Relaxed structures: GaAlP2

The Al and Ga atoms of GaAlP2 were arranged in different patterns on the sites that they share. All patterns used one cell of 16 atoms with 8 of these sites, and the atoms and the lattice relaxed.

GaAlP2 (P3m1), P3m1 order with 38% unlike pairs, relaxed in PBE (VASP):
{"group": "P3m1", "cell": {"a": 3.884, "c": 25.55}, "sites": [["Al", "1a", 0, 0, 0.1248], ["Al", "1c", "2/3", "1/3", 0], ["Al", "1c", "2/3", "1/3", 0.4999], ["Al", "1c", "2/3", "1/3", 0.7499], ["Ga", "1a", 0, 0, 0.3752], ["Ga", "1a", 0, 0, 0.6253], ["Ga", "1a", 0, 0, 0.8753], ["Ga", "1c", "2/3", "1/3", 0.2501], ["P", "1a", 0, 0, 0.2184], ["P", "1a", 0, 0, 0.4689], ["P", "1a", 0, 0, 0.719], ["P", "1a", 0, 0, 0.969], ["P", "1c", "2/3", "1/3", 0.0936], ["P", "1c", "2/3", "1/3", 0.3437], ["P", "1c", "2/3", "1/3", 0.5935], ["P", "1c", "2/3", "1/3", 0.8435]]}

GaAlP2 (P3m1), P3m1 order with 38% unlike pairs, relaxed in RPBE (GPAW):
{"group": "P3m1", "cell": {"a": 3.929, "c": 25.821}, "sites": [["Al", "1a", 0, 0, 0.1243], ["Al", "1c", "2/3", "1/3", 0.0001], ["Al", "1c", "2/3", "1/3", 0.5], ["Al", "1c", "2/3", "1/3", 0.75], ["Ga", "1a", 0, 0, 0.3754], ["Ga", "1a", 0, 0, 0.6254], ["Ga", "1a", 0, 0, 0.8754], ["Ga", "1c", "2/3", "1/3", 0.2496], ["P", "1a", 0, 0, 0.2175], ["P", "1a", 0, 0, 0.4695], ["P", "1a", 0, 0, 0.7195], ["P", "1a", 0, 0, 0.9695], ["P", "1c", "2/3", "1/3", 0.0935], ["P", "1c", "2/3", "1/3", 0.3436], ["P", "1c", "2/3", "1/3", 0.5933], ["P", "1c", "2/3", "1/3", 0.8433]]}

GaAlP2 (P3m1), P3m1 order with 38% unlike pairs, relaxed in r2SCAN (GPAW):
{"group": "P3m1", "cell": {"a": 3.865, "c": 25.447}, "sites": [["Al", "1a", 0, 0, 0.1248], ["Al", "1c", "2/3", "1/3", 0.4998], ["Al", "1c", "2/3", "1/3", 0.7499], ["Al", "1c", "2/3", "1/3", 0], ["Ga", "1a", 0, 0, 0.3753], ["Ga", "1a", 0, 0, 0.6253], ["Ga", "1a", 0, 0, 0.8753], ["Ga", "1c", "2/3", "1/3", 0.2502], ["P", "1a", 0, 0, 0.2183], ["P", "1a", 0, 0, 0.4689], ["P", "1a", 0, 0, 0.719], ["P", "1a", 0, 0, 0.969], ["P", "1c", "2/3", "1/3", 0.0936], ["P", "1c", "2/3", "1/3", 0.3437], ["P", "1c", "2/3", "1/3", 0.5934], ["P", "1c", "2/3", "1/3", 0.8434]]}

GaAlP2 (P3m1), P3m1 order with 50% unlike pairs, relaxed in PBE (VASP):
{"group": "P3m1", "cell": {"a": 3.884, "c": 6.388}, "sites": [["Al", "1a", 0, 0, 0.4982], ["Ga", "1c", "2/3", "1/3", 0.9997], ["P", "1a", 0, 0, 0.8726], ["P", "1c", "2/3", "1/3", 0.3744]]}

GaAlP2 (P3m1), P3m1 order with 50% unlike pairs, relaxed in RPBE (GPAW):
{"group": "P3m1", "cell": {"a": 3.929, "c": 6.456}, "sites": [["Al", "1a", 0, 0, 0.4979], ["Ga", "1c", "2/3", "1/3", 0.9997], ["P", "1a", 0, 0, 0.8712], ["P", "1c", "2/3", "1/3", 0.376]]}

GaAlP2 (P3m1), P3m1 order with 50% unlike pairs, relaxed in r2SCAN (GPAW):
{"group": "P3m1", "cell": {"a": 3.865, "c": 6.362}, "sites": [["Al", "1a", 0, 0, 0.4981], ["Ga", "1c", "2/3", "1/3", 0], ["P", "1a", 0, 0, 0.8722], ["P", "1c", "2/3", "1/3", 0.3745]]}

GaAlP2 (P3m1), P3m1 order with 25% unlike pairs, relaxed in PBE (VASP):
{"group": "P3m1", "cell": {"a": 3.884, "c": 25.548}, "sites": [["Al", "1a", 0, 0, 0.1245], ["Al", "1a", 0, 0, 0.6247], ["Al", "1c", "2/3", "1/3", 0.4998], ["Al", "1c", "2/3", "1/3", 0.7494], ["Ga", "1a", 0, 0, 0.375], ["Ga", "1a", 0, 0, 0.8747], ["Ga", "1c", "2/3", "1/3", 0.2499], ["Ga", "1c", "2/3", "1/3", 0.9998], ["P", "1a", 0, 0, 0.2182], ["P", "1a", 0, 0, 0.4687], ["P", "1a", 0, 0, 0.7182], ["P", "1a", 0, 0, 0.9684], ["P", "1c", "2/3", "1/3", 0.0936], ["P", "1c", "2/3", "1/3", 0.3435], ["P", "1c", "2/3", "1/3", 0.5934], ["P", "1c", "2/3", "1/3", 0.843]]}

GaAlP2 (P3m1), P3m1 order with 25% unlike pairs, relaxed in RPBE (GPAW):
{"group": "P3m1", "cell": {"a": 3.929, "c": 25.82}, "sites": [["Al", "1a", 0, 0, 0.1245], ["Al", "1a", 0, 0, 0.6246], ["Al", "1c", "2/3", "1/3", 0.5004], ["Al", "1c", "2/3", "1/3", 0.7488], ["Ga", "1a", 0, 0, 0.3756], ["Ga", "1a", 0, 0, 0.8741], ["Ga", "1c", "2/3", "1/3", 0.2499], ["Ga", "1c", "2/3", "1/3", 0.9998], ["P", "1a", 0, 0, 0.2178], ["P", "1a", 0, 0, 0.4698], ["P", "1a", 0, 0, 0.718], ["P", "1a", 0, 0, 0.9681], ["P", "1c", "2/3", "1/3", 0.094], ["P", "1c", "2/3", "1/3", 0.3439], ["P", "1c", "2/3", "1/3", 0.5937], ["P", "1c", "2/3", "1/3", 0.842]]}

GaAlP2 (P3m1), P3m1 order with 25% unlike pairs, relaxed in r2SCAN (GPAW):
{"group": "P3m1", "cell": {"a": 3.865, "c": 25.445}, "sites": [["Al", "1a", 0, 0, 0.1245], ["Al", "1a", 0, 0, 0.6247], ["Al", "1c", "2/3", "1/3", 0.4997], ["Al", "1c", "2/3", "1/3", 0.7495], ["Ga", "1a", 0, 0, 0.375], ["Ga", "1a", 0, 0, 0.8748], ["Ga", "1c", "2/3", "1/3", 0.2499], ["Ga", "1c", "2/3", "1/3", 0.9999], ["P", "1a", 0, 0, 0.2181], ["P", "1a", 0, 0, 0.4687], ["P", "1a", 0, 0, 0.7182], ["P", "1a", 0, 0, 0.9684], ["P", "1c", "2/3", "1/3", 0.0936], ["P", "1c", "2/3", "1/3", 0.3435], ["P", "1c", "2/3", "1/3", 0.5933], ["P", "1c", "2/3", "1/3", 0.843]]}

GaAlP2 (P3m1), P3m1 order with 12% unlike pairs, relaxed in PBE (VASP):
{"group": "P3m1", "cell": {"a": 3.883, "c": 25.547}, "sites": [["Al", "1a", 0, 0, 0.1248], ["Al", "1a", 0, 0, 0.3746], ["Al", "1c", "2/3", "1/3", 0.2497], ["Al", "1c", "2/3", "1/3", 0.4994], ["Ga", "1a", 0, 0, 0.6247], ["Ga", "1a", 0, 0, 0.8748], ["Ga", "1c", "2/3", "1/3", 0], ["Ga", "1c", "2/3", "1/3", 0.7497], ["P", "1a", 0, 0, 0.2184], ["P", "1a", 0, 0, 0.4682], ["P", "1a", 0, 0, 0.7183], ["P", "1a", 0, 0, 0.9685], ["P", "1c", "2/3", "1/3", 0.0938], ["P", "1c", "2/3", "1/3", 0.3433], ["P", "1c", "2/3", "1/3", 0.593], ["P", "1c", "2/3", "1/3", 0.8434]]}

GaAlP2 (P3m1), P3m1 order with 12% unlike pairs, relaxed in RPBE (GPAW):
{"group": "P3m1", "cell": {"a": 3.929, "c": 25.82}, "sites": [["Al", "1a", 0, 0, 0.1258], ["Al", "1a", 0, 0, 0.3743], ["Al", "1c", "2/3", "1/3", 0.25], ["Al", "1c", "2/3", "1/3", 0.4984], ["Ga", "1a", 0, 0, 0.6237], ["Ga", "1a", 0, 0, 0.8752], ["Ga", "1c", "2/3", "1/3", 0.001], ["Ga", "1c", "2/3", "1/3", 0.7494], ["P", "1a", 0, 0, 0.2191], ["P", "1a", 0, 0, 0.4676], ["P", "1a", 0, 0, 0.7177], ["P", "1a", 0, 0, 0.9692], ["P", "1c", "2/3", "1/3", 0.0952], ["P", "1c", "2/3", "1/3", 0.3433], ["P", "1c", "2/3", "1/3", 0.5916], ["P", "1c", "2/3", "1/3", 0.8434]]}

GaAlP2 (P3m1), P3m1 order with 12% unlike pairs, relaxed in r2SCAN (GPAW):
{"group": "P3m1", "cell": {"a": 3.865, "c": 25.444}, "sites": [["Al", "1a", 0, 0, 0.1247], ["Al", "1a", 0, 0, 0.3746], ["Al", "1c", "2/3", "1/3", 0.2497], ["Al", "1c", "2/3", "1/3", 0.4995], ["Ga", "1a", 0, 0, 0.6248], ["Ga", "1a", 0, 0, 0.8749], ["Ga", "1c", "2/3", "1/3", 0], ["Ga", "1c", "2/3", "1/3", 0.7498], ["P", "1a", 0, 0, 0.2183], ["P", "1a", 0, 0, 0.4682], ["P", "1a", 0, 0, 0.7184], ["P", "1a", 0, 0, 0.9685], ["P", "1c", "2/3", "1/3", 0.0937], ["P", "1c", "2/3", "1/3", 0.3432], ["P", "1c", "2/3", "1/3", 0.593], ["P", "1c", "2/3", "1/3", 0.8434]]}
